Orthorhombic BaSr5Ti4O14 from first principles

This crystal was derived from Sr3Ti2O7 (I4/mmm) by replacing 16.7% of the Sr by Ba in an ordered pattern.

Structure relaxed by HSE06 in the program VASP. Relaxed separately: r2SCAN (VASP) and the machine-learned potential SevenNet-0.

Computing times, on virtual CPUs of a shared Intel Xeon server
Method | k-points | One run
HSE06 (VASP) | 2×2×2 | 23 min on 16 CPUs
r2SCAN (VASP) | 4×4×4 | 2.5 min on 12 CPUs
G0W0@r2SCAN (VASP) | 2×2×2 | 36 min on 16 CPUs
evGW0@PBEsol (VASP) | 2×2×2 | 34 min on 16 CPUs
SevenNet-0 | n/a | under 1 s on 1 CPU
One run is the wall time to compute the 24-atom cell from scratch, at fixed geometry with those k-points, plus any analysis of its bands, orbitals and charges, which differs between methods. Semilocal runs correct the energies, forces and stresses of HSE06 (VASP) for a coarse k-mesh, and a single run's time leaves them out.

The HSE06 k-mesh is coarse, which can put its gap about 0.1 eV off.

data_BaSr5Ti4O14
_symmetry_space_group_name_H-M 'Cmmm'
_symmetry_Int_Tables_number 65
_cell_length_a 5.538
_cell_length_b 20.41
_cell_length_c 5.538
_cell_angle_alpha 90
_cell_angle_beta 90
_cell_angle_gamma 90
loop_
_atom_site_label
_atom_site_fract_x
_atom_site_fract_y
_atom_site_fract_z
O1 0 0.5 0
O2 0 0 0.5
O3 0 0.3066 0
O4 0 0.1933 0.5
O5 0.2518 0.0979 0.2517
Ti1 0 0.4013 0
Ti2 0 0.0988 0.5
Ba1 0 0 0
Sr1 0 0.5 0.5
Sr2 0 0.1847 0
Sr3 0 0.3155 0.5

At 0 K, SevenNet-0 finds it unstable, with imaginary vibration at the zone centre (down to 74i cm⁻¹). Its HSE06 energy of mixing from Sr3Ti2O7 and Ba3Ti2O7 in the I4/mmm structure is +3 meV/atom.

Band gap (eV): HSE06 gives 3.42, r2SCAN gives 2.31
Formation energy (eV/atom): HSE06 gives −3.247, r2SCAN gives −3.425, SevenNet-0 gives −3.119
Volume per atom (Å³): HSE06 gives 13.04, r2SCAN gives 13.17, SevenNet-0 gives 13.48
Bulk modulus (GPa): SevenNet-0 gives 132
Harmonic-mean electron mass (m_e): r2SCAN gives 0.648
Harmonic-mean hole mass (m_e): r2SCAN gives 1.34

In HSE06 the gap is direct in this ordered cell; the valence edge is mainly O p; the conduction edge is mainly Ti d. The self-consistent evGW0@PBEsol in the program VASP gives a band gap of 4.28 eV.